Tetragonal Ba3Cu2O6 from first principles

The starting structure is a calculated one from the Alexandria database (agm005619557).

Structure relaxed by PBEsol in the program VASP. Also run on that structure: r2SCAN (VASP). Relaxed separately: the machine-learned potential MACE-MPA-0.

Computing times, on virtual CPUs of a shared Intel Xeon server
Method | k-points | One run
PBEsol (VASP) | 8×8×8 | not given
r2SCAN (VASP) | 8×8×8 | not given
MACE-MPA-0 | n/a | under 1 s on 1 CPU
PBEsol+DMFT (w2dynamics) | 10×10×10 | 12 min on 8 CPUs
One run is the wall time to compute the 11-atom cell from scratch, at fixed geometry with those k-points, plus any analysis of its bands, orbitals and charges, which differs between methods. DMFT's k-points and times are for primitive cells, which can have fewer atoms, and one run covers its bands and all the iterations of its loop.

The density of states is a broadened average over interpolated bands, and can be 20% or more from the value at the Fermi level itself.

The crystal is tetragonal (I4/mmm). Its primitive cell in extended XYZ format, in Å:
11
Lattice="0 -3.917 0 -3.917 0 0 1.9585 -1.9585 -10.5877" pbc="T T T"
O -1.959 -1.959 -4.119
O 0 -3.917 -6.468
O -1.959 -3.917 -8.715
O 0 -1.959 -1.873
O 0 -1.959 -8.715
O -1.959 -3.917 -1.873
Cu -1.959 -1.959 -2.156
Cu 0 -3.917 -8.431
Ba 0 0 0
Ba -1.959 -1.959 -6.757
Ba 0 -3.917 -3.831

Property | PBEsol | MACE-MPA-0 | r2SCAN
Formation energy (eV/atom) | −1.778 | −1.787 | n/a
Volume per atom (Å³) | 14.77 | 15.84 | n/a
Bulk modulus (GPa) | 105 | 86 | n/a
Density of states within 0.4 eV of E_F (states/eV per atom) | 0.73 | n/a | 0.62
Shear modulus (GPa) | 48 | 40 | n/a
Debye temperature from elasticity (K) | 370 | 340 | n/a
Highest phonon at Γ (cm⁻¹) | 432 | 374 | n/a

It has no band gap in PBEsol, and the states at the Fermi level are mainly O p and Cu d. Dynamical mean-field theory (PBEsol+DMFT in w2dynamics; U = 9.4 eV and J = 0.98 eV on Cu d; a static U of 8 eV on O p) describes the paramagnet at 600 K. Such results depend on U and J, and some true Mott insulators stay metals. The paramagnet is a Fermi liquid. It has a mass enhancement of 1.4 and no large unscreened d moment.

At 0 K, PBEsol finds no imaginary vibration at the zone centre.